Relaxed structures: NaLiCuF6

In NaLiCuF6, every Cu atom was replaced by Ag or Au. Each began in the structure of NaLiCuF6, and the atoms and the lattice relaxed within its symmetry.

NaLiCuF6 (P-31c), spin-polarized, relaxed in r2SCAN (VASP):
{"group": "P-31c", "cell": {"a": 5.0, "c": 9.655}, "sites": [["Cu", "2d", "1/3", "2/3", 0.75], ["F", "12i", 0.023, 0.3749, 0.8575], ["Li", "2c", "1/3", "2/3", 0.25], ["Na", "2b", 0, 0, 0]]}

NaLiCuF6 (P-31c), spin-polarized, relaxed in OFR2 (VASP):
{"group": "P-31c", "cell": {"a": 5.007, "c": 9.652}, "sites": [["Cu", "2d", "1/3", "2/3", 0.75], ["F", "12i", 0.0228, 0.3754, 0.8578], ["Li", "2c", "1/3", "2/3", 0.25], ["Na", "2b", 0, 0, 0]]}

NaLiAgF6 (P-31c), relaxed in PBEsol (Quantum ESPRESSO):
{"group": "P-31c", "cell": {"a": 5.221, "c": 10.01}, "sites": [["Ag", "2d", "1/3", "2/3", 0.75], ["F", "12i", 0.0046, 0.3608, 0.8592], ["Li", "2c", "1/3", "2/3", 0.25], ["Na", "2b", 0, 0, 0]]}

NaLiAgF6 (P-31c), relaxed in OFR2 (VASP):
{"group": "P-31c", "cell": {"a": 5.175, "c": 9.727}, "sites": [["Ag", "2d", "1/3", "2/3", 0.75], ["F", "12i", 0.0024, 0.3586, 0.862], ["Li", "2c", "1/3", "2/3", 0.25], ["Na", "2b", 0, 0, 0]]}

NaLiAuF6 (P-31c), unstable to distortion according to a learned potential, relaxed in PBEsol (Quantum ESPRESSO) (doubtful: two programs disagree under PBEsol):
{"group": "P-31c", "cell": {"a": 5.274, "c": 9.979}, "sites": [["Au", "2d", "1/3", "2/3", 0.75], ["F", "12i", 0.0026, 0.3566, 0.8593], ["Li", "2c", "1/3", "2/3", 0.25], ["Na", "2b", 0, 0, 0]]}

NaLiAuF6 (P-31c), unstable to distortion according to a learned potential, relaxed in OFR2 (VASP):
{"group": "P-31c", "cell": {"a": 5.237, "c": 9.671}, "sites": [["Au", "2d", "1/3", "2/3", 0.75], ["F", "12i", 0.001, 0.3547, 0.3624], ["Li", "2c", "1/3", "2/3", 0.25], ["Na", "2b", 0, 0, 0]]}

NaLiAuF6 (P-31c), held on the lattice of NaLiCuF6, relaxed in r2SCAN (VASP):
{"group": "P-31c", "cell": {"a": 5.0, "c": 9.657}, "sites": [["Au", "2d", "1/3", "2/3", 0.75], ["F", "12i", 0.0105, 0.3566, 0.3652], ["Li", "2c", "1/3", "2/3", 0.25], ["Na", "2b", 0, 0, 0]]}

NaLiAuF6 (P-31c), held on the lattice of NaLiCuF6, relaxed in PBEsol (Quantum ESPRESSO):
{"group": "P-31c", "cell": {"a": 5.043, "c": 9.871}, "sites": [["Au", "2d", "1/3", "2/3", 0.75], ["F", "12i", 0.0074, 0.357, 0.3631], ["Li", "2c", "1/3", "2/3", 0.25], ["Na", "2b", 0, 0, 0]]}

NaLiAuF6 (P-31c), held on the lattice of NaLiCuF6, relaxed in OFR2 (VASP):
{"group": "P-31c", "cell": {"a": 5.007, "c": 9.65}, "sites": [["Au", "2d", "1/3", "2/3", 0.75], ["F", "12i", 0.0108, 0.3582, 0.3656], ["Li", "2c", "1/3", "2/3", 0.25], ["Na", "2b", 0, 0, 0]]}
